Relaxed structures: In6Sn

Biaxial strain was applied to In6Sn in the (001) plane. Positive strain is tensile. Indices refer to the conventional cell of the ordered crystal (C2/m). On the tetragonal axes of the simpler crystal in which In and Sn aren't told apart, (001) is of the type {223}. The atoms and the rest of the lattice relaxed, so that the only stress is the imposed one.

In6Sn (C2/m), -1.5% biaxial strain in the (001) plane, relaxed in PBEsol (VASP):
{"group": "C2/m", "cell": {"a": 22.142, "b": 4.888, "c": 3.273, "beta": 93.58}, "sites": [["In", "4i", 0.0718, 0, 0.0774], ["In", "4i", 0.1441, 0.5, 0.6531], ["In", "4i", 0.214, 0, 0.2163], ["Sn", "2d", 0, 0.5, 0.5]]}

In6Sn (C2/m), -0.75% biaxial strain in the (001) plane, relaxed in PBEsol (VASP):
{"group": "C2/m", "cell": {"a": 22.31, "b": 4.925, "c": 3.258, "beta": 94.05}, "sites": [["In", "4i", 0.0717, 0, 0.0783], ["In", "4i", 0.144, 0.5, 0.6525], ["In", "4i", 0.214, 0, 0.2155], ["Sn", "2d", 0, 0.5, 0.5]]}

In6Sn (C2/m), +0.75% biaxial strain in the (001) plane, relaxed in PBEsol (VASP):
{"group": "C2/m", "cell": {"a": 22.648, "b": 4.999, "c": 3.23, "beta": 95.44}, "sites": [["In", "4i", 0.0717, 0, 0.0777], ["In", "4i", 0.1437, 0.5, 0.6509], ["In", "4i", 0.2141, 0, 0.2161], ["Sn", "2d", 0, 0.5, 0.5]]}

In6Sn (C2/m), +1.5% biaxial strain in the (001) plane, relaxed in PBEsol (VASP):
{"group": "C2/m", "cell": {"a": 22.55, "b": 5.037, "c": 3.226, "beta": 95.53}, "sites": [["In", "4i", 0.0717, 0, 0.078], ["In", "4i", 0.1437, 0.5, 0.6482], ["In", "4i", 0.214, 0, 0.2139], ["Sn", "2d", 0, 0.5, 0.5]]}

In6Sn (C2/m), +1.5% biaxial strain in the (001) plane, other dimensions held, relaxed in PBEsol (VASP):
{"group": "C2/m", "cell": {"a": 22.816, "b": 5.037, "c": 3.244, "beta": 94.59}, "sites": [["In", "4i", 0.0716, 0, 0.0789], ["In", "4i", 0.1435, 0.5, 0.6518], ["In", "4i", 0.214, 0, 0.2156], ["Sn", "2d", 0, 0.5, 0.5]]}
